Relaxed structures: In6WO12

Biaxial strain was applied to In6WO12 in the (0001) plane. Positive strain is tensile. The atoms and the rest of the lattice relaxed, so that the only stress is the imposed one.

In6WO12 (R-3), +3% biaxial strain in the (0001) plane, relaxed in PBEsol (GPAW):
{"group": "R-3", "cell": {"a": 9.797, "c": 8.721}, "sites": [["In", "18f", 0.0312, 0.7835, 0.643], ["O", "18f", 0.0078, 0.838, 0.8797], ["O", "18f", 0.0163, 0.797, 0.3929], ["W", "3a", 0, 0, 0]]}

In6WO12 (R-3), +4.5% biaxial strain in the (0001) plane, relaxed in PBEsol (GPAW):
{"group": "R-3", "cell": {"a": 9.94, "c": 8.623}, "sites": [["In", "18f", 0.0308, 0.7834, 0.6428], ["O", "18f", 0.0048, 0.8381, 0.879], ["O", "18f", 0.0145, 0.7944, 0.3925], ["W", "3a", 0, 0, 0]]}

In6WO12 (R-3), +4.5% biaxial strain in the (0001) plane, other dimensions held, relaxed in PBEsol (GPAW):
{"group": "R-3", "cell": {"a": 9.94, "c": 8.94}, "sites": [["In", "18f", 0.03, 0.7839, 0.6438], ["O", "18f", 0.004, 0.8382, 0.8799], ["O", "18f", 0.0151, 0.7948, 0.3953], ["W", "3a", 0, 0, 0]]}
